Relaxed structures from a DFT study of Ta on Si's site in Si (Fd-3m); neutral

They can include metastable forms, forms that only their symmetry keeps from distorting, and reference structures, such as a clean host or a free molecule. Many lattices were held, and may come from another functional.

A supercell with the defect (63 Si and 1 Ta atoms, net moment 1 μB), relaxed in r2SCAN:
64
Lattice="0 0 10.8796 0 -10.8796 0 10.8796 0 0" pbc="T T T"
Ta 0.678 -10.2 0.683
Si 6.119 -10.2 0.682
Si 3.42 -7.45 0.689
Si 8.819 -7.45 0.676
Si 0.679 -4.76 0.682
Si 6.119 -4.76 0.683
Si 3.42 -2.07 0.676
Si 8.818 -2.07 0.689
Si 4.76 -8.838 2.038
Si 2.038 -6.112 2.046
Si 7.468 -6.106 2.043
Si 4.77 -3.414 2.043
Si 10.2 -3.407 2.046
Si 7.478 -0.681 2.038
Si 10.124 -8.749 2.126
Si 2.114 -0.77 2.125
Si 3.413 -10.185 3.42
Si 8.825 -10.214 3.42
Si 6.121 -7.483 3.399
Si 0.68 -7.443 3.434
Si 3.402 -4.762 3.405
Si 8.836 -4.758 3.405
Si 0.679 -2.076 3.434
Si 6.117 -2.037 3.399
Si 2.034 -8.835 4.766
Si 7.474 -8.842 4.769
Si 4.762 -6.124 4.762
Si 10.196 -6.101 4.779
Si 2.042 -3.419 4.779
Si 7.476 -3.396 4.762
Si 4.765 -0.678 4.769
Si 10.204 -0.685 4.766
Si 0.679 -10.2 6.122
Si 6.119 -10.2 6.122
Si 3.399 -7.48 6.123
Si 8.839 -7.48 6.122
Si 0.679 -4.76 6.122
Si 6.119 -4.76 6.122
Si 3.399 -2.04 6.122
Si 8.839 -2.039 6.123
Si 4.764 -8.842 7.476
Si 10.204 -8.835 7.478
Si 2.042 -6.101 7.465
Si 7.476 -6.124 7.482
Si 4.762 -3.396 7.482
Si 10.196 -3.419 7.465
Si 2.034 -0.685 7.478
Si 7.474 -0.678 7.476
Si 3.412 -10.214 8.825
Si 8.825 -10.185 8.824
Si 6.117 -7.483 8.845
Si 0.678 -7.443 8.811
Si 3.402 -4.758 8.84
Si 8.836 -4.762 8.84
Si 0.68 -2.076 8.811
Si 6.121 -2.037 8.845
Si 2.114 -8.75 10.119
Si 10.124 -0.771 10.119
Si 7.478 -8.838 10.207
Si 4.77 -6.106 10.201
Si 10.2 -6.112 10.199
Si 2.038 -3.407 10.199
Si 7.468 -3.414 10.201
Si 4.76 -0.681 10.207

A supercell with the defect (215 Si and 1 Ta atoms, net moment 1 μB), relaxed in r2SCAN:
216
Lattice="0 0 16.3194 0 -16.3194 0 16.3194 0 0" pbc="T T T"
Ta 0.685 -15.658 0.669
Si 6.119 -15.64 0.68
Si 11.561 -15.64 0.68
Si 3.425 -12.882 0.689
Si 8.84 -12.92 0.68
Si 14.259 -12.885 0.675
Si 0.68 -10.193 0.68
Si 6.133 -10.186 0.682
Si 11.548 -10.188 0.678
Si 3.403 -7.48 0.68
Si 8.841 -7.48 0.68
Si 14.277 -7.48 0.68
Si 0.68 -4.768 0.68
Si 6.133 -4.774 0.678
Si 11.547 -4.773 0.682
Si 3.423 -2.077 0.676
Si 14.257 -2.076 0.687
Si 8.84 -2.04 0.68
Si 4.761 -14.277 2.036
Si 10.2 -14.279 2.04
Si 7.481 -11.558 2.041
Si 2.039 -11.545 2.046
Si 12.904 -11.537 2.04
Si 4.764 -8.836 2.042
Si 10.194 -8.835 2.042
Si 15.638 -8.836 2.041
Si 2.041 -6.123 2.042
Si 7.487 -6.124 2.042
Si 12.916 -6.123 2.042
Si 4.777 -3.425 2.04
Si 10.199 -3.4 2.04
Si 15.641 -3.413 2.044
Si 7.479 -0.68 2.041
Si 12.921 -0.68 2.036
Si 15.575 -14.19 2.115
Si 2.121 -0.773 2.132
Si 3.418 -15.623 3.422
Si 8.84 -15.639 3.4
Si 14.269 -15.649 3.417
Si 0.681 -12.878 3.434
Si 6.12 -12.92 3.399
Si 11.562 -12.919 3.398
Si 3.402 -10.193 3.403
Si 8.841 -10.201 3.401
Si 14.278 -10.193 3.403
Si 0.68 -7.48 3.402
Si 6.124 -7.479 3.402
Si 11.557 -7.48 3.401
Si 3.402 -4.767 3.403
Si 8.84 -4.758 3.401
Si 14.278 -4.765 3.402
Si 0.678 -2.083 3.436
Si 6.117 -2.04 3.398
Si 11.561 -2.039 3.398
Si 2.034 -14.272 4.766
Si 7.481 -14.278 4.76
Si 12.912 -14.281 4.77
Si 4.759 -11.559 4.76
Si 10.201 -11.56 4.76
Si 15.638 -11.531 4.785
Si 2.041 -8.835 4.765
Si 7.481 -8.841 4.761
Si 12.916 -8.837 4.762
Si 4.763 -6.122 4.763
Si 10.198 -6.118 4.761
Si 15.638 -6.123 4.764
Si 2.041 -3.43 4.787
Si 7.478 -3.398 4.76
Si 12.92 -3.399 4.76
Si 4.77 -0.678 4.774
Si 10.199 -0.68 4.76
Si 15.644 -0.684 4.765
Si 0.68 -15.64 6.122
Si 6.128 -15.638 6.128
Si 11.554 -15.641 6.126
Si 3.4 -12.918 6.123
Si 8.84 -12.919 6.119
Si 14.28 -12.918 6.121
Si 0.682 -10.184 6.136
Si 6.121 -10.201 6.12
Si 11.559 -10.2 6.12
Si 3.403 -7.48 6.123
Si 8.84 -7.48 6.12
Si 14.277 -7.48 6.122
Si 0.678 -4.778 6.137
Si 6.121 -4.759 6.12
Si 11.56 -4.759 6.119
Si 3.4 -2.042 6.122
Si 8.84 -2.04 6.119
Si 14.28 -2.041 6.121
Si 4.761 -14.278 7.482
Si 10.196 -14.279 7.482
Si 15.638 -14.279 7.481
Si 2.04 -11.557 7.483
Si 7.48 -11.559 7.48
Si 12.917 -11.559 7.48
Si 4.762 -8.841 7.481
Si 10.199 -8.839 7.48
Si 15.637 -8.833 7.487
Si 2.043 -6.127 7.488
Si 7.48 -6.119 7.48
Si 12.917 -6.118 7.48
Si 4.762 -3.399 7.48
Si 10.198 -3.4 7.479
Si 15.638 -3.401 7.482
Si 2.04 -0.68 7.481
Si 7.484 -0.681 7.484
Si 12.918 -0.68 7.481
Si 3.401 -15.639 8.84
Si 8.84 -15.639 8.84
Si 14.278 -15.64 8.839
Si 0.68 -12.919 8.839
Si 6.122 -12.919 8.84
Si 11.558 -12.919 8.839
Si 3.402 -10.2 8.84
Si 8.84 -10.2 8.84
Si 14.278 -10.2 8.839
Si 0.68 -7.481 8.838
Si 6.121 -7.48 8.84
Si 11.559 -7.48 8.839
Si 3.403 -4.76 8.839
Si 8.84 -4.76 8.84
Si 14.278 -4.76 8.84
Si 0.68 -2.041 8.839
Si 6.122 -2.041 8.84
Si 11.558 -2.041 8.839
Si 2.04 -14.278 10.199
Si 7.482 -14.279 10.198
Si 12.918 -14.278 10.198
Si 4.762 -11.56 10.201
Si 10.198 -11.559 10.2
Si 15.638 -11.557 10.197
Si 2.042 -8.832 10.192
Si 7.48 -8.839 10.2
Si 12.917 -8.841 10.199
Si 4.762 -6.118 10.2
Si 10.199 -6.12 10.2
Si 15.637 -6.128 10.19
Si 2.04 -3.402 10.197
Si 7.48 -3.4 10.201
Si 12.917 -3.4 10.199
Si 4.76 -0.681 10.199
Si 10.195 -0.681 10.197
Si 15.638 -0.68 10.198
Si 0.677 -10.182 11.542
Si 0.682 -4.78 11.54
Si 0.68 -15.64 11.556
Si 6.125 -15.641 11.554
Si 11.552 -15.638 11.551
Si 3.398 -12.918 11.559
Si 8.839 -12.92 11.56
Si 14.279 -12.918 11.557
Si 6.121 -10.2 11.559
Si 11.559 -10.201 11.559
Si 3.403 -7.48 11.557
Si 8.84 -7.48 11.559
Si 14.277 -7.48 11.556
Si 6.12 -4.759 11.56
Si 11.558 -4.759 11.559
Si 3.4 -2.041 11.558
Si 8.839 -2.04 11.56
Si 14.28 -2.043 11.557
Si 4.765 -14.282 12.911
Si 10.199 -14.279 12.92
Si 15.645 -14.273 12.913
Si 7.477 -11.561 12.92
Si 12.92 -11.559 12.92
Si 2.041 -11.527 12.893
Si 4.763 -8.837 12.917
Si 10.198 -8.842 12.919
Si 15.637 -8.836 12.916
Si 2.041 -6.123 12.916
Si 7.481 -6.117 12.919
Si 12.915 -6.122 12.917
Si 4.758 -3.399 12.921
Si 10.201 -3.398 12.92
Si 15.638 -3.434 12.89
Si 2.032 -0.686 12.915
Si 7.479 -0.68 12.921
Si 12.909 -0.678 12.907
Si 0.677 -12.875 14.243
Si 0.679 -2.088 14.238
Si 3.409 -15.651 14.264
Si 8.84 -15.639 14.279
Si 14.264 -15.624 14.257
Si 6.116 -12.92 14.281
Si 11.56 -12.92 14.281
Si 3.402 -10.192 14.276
Si 8.839 -10.202 14.278
Si 14.277 -10.193 14.277
Si 0.68 -7.48 14.277
Si 6.123 -7.479 14.277
Si 11.556 -7.481 14.277
Si 3.402 -4.765 14.277
Si 8.84 -4.758 14.278
Si 14.278 -4.767 14.276
Si 6.118 -2.039 14.281
Si 11.562 -2.04 14.281
Si 15.558 -0.78 15.544
Si 7.479 -14.279 15.64
Si 12.92 -14.276 15.645
Si 2.111 -14.176 15.561
Si 10.198 -11.559 15.64
Si 4.777 -11.534 15.64
Si 15.639 -11.546 15.636
Si 2.041 -8.836 15.639
Si 7.486 -8.834 15.638
Si 12.915 -8.836 15.639
Si 4.763 -6.122 15.638
Si 10.193 -6.124 15.637
Si 15.637 -6.123 15.638
Si 2.037 -3.413 15.636
Si 7.48 -3.4 15.64
Si 12.902 -3.424 15.64
Si 4.757 -0.681 15.646
Si 10.2 -0.679 15.64

A supercell with the defect (63 Si and 1 Ta atoms, net moment 1 μB), relaxed in HSE06 with r2SCAN's correction to the forces for the k-mesh:
64
Lattice="0 0 10.8634 0 -10.8634 0 10.8634 0 0" pbc="T T T"
Si 6.111 -10.187 0.677
Ta 0.734 -10.127 0.694
Si 3.421 -7.456 0.676
Si 8.788 -7.443 0.669
Si 0.68 -4.753 0.679
Si 6.11 -4.755 0.678
Si 3.429 -2.066 0.673
Si 8.793 -2.066 0.686
Si 4.754 -8.831 2.038
Si 2.034 -6.115 2.029
Si 7.448 -6.097 2.039
Si 4.768 -3.408 2.039
Si 10.177 -3.4 2.037
Si 7.455 -0.684 2.04
Si 10.072 -8.747 2.119
Si 2.102 -0.79 2.118
Si 3.418 -10.196 3.412
Si 8.795 -10.2 3.417
Si 0.685 -7.453 3.413
Si 6.108 -7.473 3.393
Si 3.392 -4.759 3.386
Si 8.825 -4.759 3.394
Si 0.658 -2.069 3.425
Si 6.11 -2.043 3.4
Si 2.036 -8.834 4.749
Si 7.458 -8.826 4.76
Si 4.748 -6.11 4.751
Si 10.185 -6.097 4.769
Si 2.037 -3.408 4.763
Si 7.471 -3.396 4.758
Si 4.765 -0.68 4.768
Si 10.179 -0.676 4.762
Si 0.68 -10.185 6.11
Si 6.121 -10.186 6.1
Si 3.393 -7.473 6.103
Si 8.827 -7.473 6.108
Si 6.111 -4.755 6.109
Si 0.68 -4.745 6.121
Si 3.393 -2.04 6.108
Si 8.827 -2.037 6.117
Si 4.784 -8.819 7.437
Si 10.177 -8.833 7.467
Si 2.035 -6.104 7.459
Si 7.474 -6.106 7.468
Si 4.747 -3.398 7.469
Si 10.191 -3.381 7.481
Si 2.041 -0.673 7.466
Si 7.451 -0.679 7.459
Si 3.457 -10.194 8.768
Si 8.798 -10.187 8.806
Si 6.114 -7.464 8.82
Si 0.66 -7.447 8.801
Si 3.391 -4.757 8.827
Si 8.832 -4.749 8.827
Si 0.69 -2.022 8.839
Si 6.108 -2.042 8.824
Si 2.151 -8.75 10.043
Si 7.458 -8.825 10.18
Si 4.764 -6.1 10.184
Si 10.181 -6.106 10.191
Si 2.038 -3.394 10.19
Si 7.451 -3.408 10.183
Si 4.759 -0.678 10.183
Si 10.096 -0.715 10.167

A supercell with the defect (63 Si and 1 Ta atoms, net moment 1 μB), relaxed in HSE06 with r2SCAN's correction to the forces for the k-mesh:
64
Lattice="0 0 10.8634 0 -10.8634 0 10.8634 0 0" pbc="T T T"
Ta 0.68 -10.185 0.678
Si 6.112 -10.185 0.678
Si 3.423 -7.435 0.682
Si 8.8 -7.435 0.674
Si 0.68 -4.754 0.678
Si 6.112 -4.754 0.678
Si 3.423 -2.073 0.674
Si 8.8 -2.073 0.682
Si 4.754 -8.822 2.032
Si 2.037 -6.102 2.039
Si 7.453 -6.093 2.04
Si 4.766 -3.411 2.04
Si 10.182 -3.402 2.039
Si 7.466 -0.681 2.032
Si 10.103 -8.731 2.118
Si 2.116 -0.772 2.118
Si 3.411 -10.17 3.409
Si 8.812 -10.201 3.409
Si 6.113 -7.472 3.392
Si 0.684 -7.435 3.421
Si 3.399 -4.756 3.397
Si 8.824 -4.752 3.397
Si 0.676 -2.073 3.421
Si 6.11 -2.036 3.392
Si 2.03 -8.822 4.756
Si 7.462 -8.829 4.759
Si 4.753 -6.114 4.755
Si 10.181 -6.093 4.768
Si 2.038 -3.411 4.768
Si 7.466 -3.389 4.755
Si 4.757 -0.675 4.759
Si 10.189 -0.681 4.756
Si 0.68 -10.185 6.11
Si 6.112 -10.185 6.11
Si 3.394 -7.472 6.111
Si 8.829 -7.472 6.108
Si 0.68 -4.754 6.11
Si 6.112 -4.754 6.11
Si 3.394 -2.036 6.108
Si 8.829 -2.036 6.111
Si 4.757 -8.829 7.464
Si 10.189 -8.822 7.468
Si 2.038 -6.093 7.455
Si 7.466 -6.114 7.468
Si 4.753 -3.389 7.468
Si 10.181 -3.411 7.455
Si 2.03 -0.681 7.468
Si 7.462 -0.675 7.464
Si 3.411 -10.201 8.81
Si 8.812 -10.17 8.81
Si 6.11 -7.472 8.827
Si 0.676 -7.435 8.798
Si 3.399 -4.752 8.822
Si 8.824 -4.756 8.822
Si 0.684 -2.073 8.798
Si 6.113 -2.036 8.827
Si 2.116 -8.731 10.105
Si 10.103 -0.772 10.105
Si 7.466 -8.822 10.191
Si 4.766 -6.093 10.183
Si 10.182 -6.102 10.184
Si 2.037 -3.402 10.184
Si 7.453 -3.411 10.183
Si 4.754 -0.681 10.191

A supercell with the defect (63 Si and 1 Ta atoms, net moment 1 μB), relaxed in PBEsol with r2SCAN's correction to the forces for the k-mesh:
64
Lattice="0 0 10.8716 0 -10.8716 0 10.8716 0 0" pbc="T T T"
Si 6.118 -10.194 0.676
Ta 0.764 -10.114 0.697
Si 3.417 -7.474 0.679
Si 8.793 -7.448 0.663
Si 0.681 -4.757 0.679
Si 6.109 -4.758 0.678
Si 3.426 -2.061 0.672
Si 8.802 -2.071 0.693
Si 4.757 -8.843 2.039
Si 2.034 -6.124 2.027
Si 7.452 -6.104 2.041
Si 4.768 -3.406 2.044
Si 10.186 -3.407 2.04
Si 7.458 -0.688 2.042
Si 10.084 -8.767 2.103
Si 2.081 -0.794 2.121
Si 3.416 -10.207 3.407
Si 8.806 -10.217 3.414
Si 0.686 -7.464 3.412
Si 6.109 -7.481 3.394
Si 3.393 -4.765 3.386
Si 8.83 -4.764 3.398
Si 0.651 -2.078 3.437
Si 6.112 -2.044 3.406
Si 2.039 -8.843 4.749
Si 7.469 -8.834 4.756
Si 4.753 -6.114 4.753
Si 10.189 -6.105 4.772
Si 2.042 -3.415 4.769
Si 7.476 -3.398 4.763
Si 4.767 -0.679 4.773
Si 10.186 -0.678 4.771
Si 0.682 -10.192 6.114
Si 6.131 -10.193 6.1
Si 3.393 -7.479 6.104
Si 8.833 -7.482 6.113
Si 6.114 -4.759 6.114
Si 0.679 -4.746 6.13
Si 3.397 -2.044 6.115
Si 8.83 -2.037 6.126
Si 4.795 -8.82 7.434
Si 10.185 -8.841 7.471
Si 2.037 -6.11 7.464
Si 7.481 -6.108 7.473
Si 4.752 -3.402 7.476
Si 10.198 -3.373 7.494
Si 2.042 -0.674 7.47
Si 7.456 -0.677 7.469
Si 3.47 -10.205 8.763
Si 8.813 -10.195 8.818
Si 0.653 -7.45 8.804
Si 6.119 -7.467 8.828
Si 3.393 -4.762 8.835
Si 8.839 -4.749 8.834
Si 6.11 -2.043 8.831
Si 0.689 -2.007 8.86
Si 2.154 -8.758 10.03
Si 7.463 -8.832 10.184
Si 4.763 -6.109 10.195
Si 10.189 -6.107 10.199
Si 2.04 -3.395 10.197
Si 7.455 -3.409 10.19
Si 4.763 -0.676 10.192
Si 10.113 -0.692 10.211
